Relaxed structures: ScCu3In2O6

One point defect at a time was put into ScCu3In2O6: In vacancy; Sc-on-In antisite; In interstitial. The perfect cell has 36 atoms. Its lattice was held, and the atoms relaxed.

A neutral In vacancy in ScCu3In2O6 (C2/m), 36-atom cell, spin-polarized, relaxed in PBEsol:
35
Lattice="0.95 -4.9202 5.7192 0.95 4.9202 5.7192 -7.5702 0 5.7142" pbc="T T T"
O 0.038 -0.022 1.78
In -0.954 -1.638 2.874
O -1.908 0.039 3.905
Cu 0.834 -4.814 5.724
Cu 0.753 -1.583 5.663
Cu -1.89 0.041 5.718
Cu -4.569 1.411 5.7
Cu 0.789 1.411 5.735
Cu -4.533 -1.583 5.772
O 0.666 -1.568 7.421
O -1.874 -3.313 7.527
O -1.872 0.039 7.53
O -4.644 1.378 7.453
O 0.901 1.612 7.512
O -1.89 3.329 7.508
O -4.752 -1.633 7.56
In 0.061 -3.241 8.567
In -2.826 -1.638 8.561
Sc 0.054 -0.031 8.568
Sc -5.675 0.067 8.575
In -2.891 1.679 8.588
Sc -2.884 4.889 8.586
O -3.731 -3.309 9.642
O -6.598 -1.633 9.589
O -0.94 -1.591 9.646
O -0.957 1.607 9.628
O -3.818 -0.022 9.655
O -6.706 1.378 9.696
O -3.496 3.352 9.733
Cu -0.94 -1.565 11.437
Cu -3.664 0.106 11.43
Cu -0.94 1.611 11.437
O -3.587 0.19 13.176
In -4.725 1.572 14.294
O -5.863 0.19 15.412

A neutral Sc-on-In antisite in ScCu3In2O6 (C2/m), 36-atom cell, relaxed in PBEsol:
36
Lattice="0.95 -4.9202 5.7192 0.95 4.9202 5.7192 -7.5702 0 5.7142" pbc="T T T"
O 0.047 0.001 1.807
In -0.942 -1.64 2.867
O -1.941 0.002 3.902
Cu -4.777 -1.579 5.702
Cu -1.89 0.005 5.718
Cu -4.76 1.62 5.732
O -1.917 -3.328 7.534
O -4.757 -1.593 7.524
O -1.839 0.002 7.533
O 0.939 1.603 7.527
O -1.914 3.316 7.537
O 0.987 -1.596 7.551
O -4.779 1.644 7.551
In -5.675 -3.278 8.575
In 0.006 -3.281 8.571
In -2.838 -1.64 8.568
Sc -5.675 0.03 8.575
Sc 0.033 -0.015 8.572
In -2.836 1.639 8.583
Sc -5.675 3.28 8.575
Sc -2.863 4.905 8.582
O -3.769 -3.317 9.628
O -6.594 -1.593 9.626
O -0.916 -1.605 9.617
O -3.827 0.001 9.628
O -6.572 1.644 9.598
O -0.913 1.592 9.62
O -3.817 3.324 9.603
Cu -6.573 -1.579 11.447
Cu -0.94 -1.599 11.437
Cu -6.59 1.62 11.417
Cu -0.94 1.583 11.437
Cu -6.602 4.886 11.418
Cu -3.799 -0.035 11.451
O -3.757 -0.048 13.269
O -5.693 -0.048 15.319

A neutral In interstitial in ScCu3In2O6 (C2/m), 36-atom cell, relaxed in PBEsol:
37
Lattice="0.95 -4.9202 5.7192 0.95 4.9202 5.7192 -7.5702 0 5.7142" pbc="T T T"
Cu -0.008 -0.017 0.033
O 0.053 0.014 1.839
In -0.917 -1.634 2.87
In -0.934 1.644 2.889
O -2.01 -0.13 3.924
Cu -4.735 -1.625 5.741
Cu -2.345 -0.565 5.731
Cu -4.64 1.502 5.73
Cu 0.947 -1.538 5.753
In -1.029 1.656 5.85
O -1.863 0.011 7.502
O -4.703 1.577 7.523
O 1.015 1.594 7.545
O -1.95 3.335 7.508
O -1.882 -3.311 7.557
O -4.76 -1.637 7.558
O 0.912 -1.59 7.561
In -2.845 -1.643 8.587
Sc -5.657 -0.003 8.56
Sc 0.025 -0.003 8.639
Sc -2.833 4.916 8.576
In -5.657 -3.284 8.702
In -2.852 1.64 8.662
O -3.716 -3.338 9.65
O -3.833 -0.015 9.65
O -6.436 1.598 9.624
O -0.907 1.622 9.619
O -3.778 3.327 9.642
O -6.589 -1.564 9.662
O -0.995 -1.45 9.652
Cu -6.014 1.536 11.447
Cu -1.279 -0.968 11.453
Cu -3.76 0.062 11.463
Cu -0.978 1.608 11.451
O -3.748 0.024 13.277
In -4.71 -1.642 14.252
O -5.726 -0.036 15.382
